Relaxed structures: YSb

One point defect at a time was put into YSb: Y vacancy; Sb vacancy; Sb interstitial. The perfect cell has 32 atoms. Its lattice was held, and the atoms relaxed.

A neutral Sb interstitial in YSb (Fm-3m), 32-atom cell, relaxed in PBEsol (Quantum ESPRESSO):
{"group": "I-43m", "cell": {"a": 12.228}, "sites": [["Sb", "2a", 0, 0, 0], ["Sb", "8c", 0.1343, 0.1343, 0.8657], ["Sb", "24g", 0.121, 0.3726, 0.6274], ["Y", "8c", 0.1388, 0.1388, 0.1388], ["Y", "24g", 0.1219, 0.3779, 0.3779]]}
